YInGaAs3 (C2/m)

This crystal was derived from YScAlN3 (C2/m; itself made from ScN by substitution) by replacing Sc by In, then replacing Al by Ga, then replacing N by As.

The geometry is from PBEsol (VASP, 520 eV cutoff) under symmetry constraints. Single-point runs followed with LAK (VASP). Values from the machine-learned potential PET-OMat-S follow a separate relaxation.

Computing times, on virtual CPUs of a shared server
Method | k-points | Work | Runs | Total CPU time
PBEsol (VASP) | 8×4×8 | 4 cells of 12 atoms, relaxed | 37 | 7.9 h
LAK (VASP) | 8×4×8 | 4 cells of 12 atoms, fixed geometry | 30 | 4.8 h
PET-OMat-S | n/a | 4 cells of 12 atoms, relaxed, some with phonons and elastic constants | 152 | 0.6 min
This crystal was computed as one of a series. A total includes any relaxation, mostly from another method's geometry, and further runs for band edges, spin states, other properties or references, whose cells and meshes can differ.

A machine-learned potential finds that this structure, once disturbed, distorts and gains at least 65 meV per atom. The density of states is a broadened average over interpolated bands, and can be 20% or more from the value at the Fermi level itself.

data_YInGaAs3
_symmetry_space_group_name_H-M 'C2/m'
_symmetry_Int_Tables_number 12
_cell_length_a 17.151
_cell_length_b 4.018
_cell_length_c 7.846
_cell_angle_alpha 90
_cell_angle_beta 102.85
_cell_angle_gamma 90
loop_
_atom_site_label
_atom_site_fract_x
_atom_site_fract_y
_atom_site_fract_z
As1 0 0 0
As2 0.337 0 0.6367
As3 0.3448 0 0.149
As4 0 0 0.5
Ga1 0.5024 0 0.2496
In1 0.1679 0 0.6109
Y1 0.1722 0 0.1139

Property | PBEsol | PET-OMat-S | LAK
Formation energy (eV/atom) | −0.405 | −0.387 | n/a
Volume per atom (Å³) | 21.97 | 23.14 | n/a
Bulk modulus (GPa) | n/a | 60 | n/a
Density of states within 0.4 eV of E_F (states/eV per atom) | 0.39 | n/a | 0.31

It has no band gap in PBEsol.

At 0 K, PET-OMat-S finds it unstable, with imaginary vibration at the zone centre (down to 95i cm⁻¹).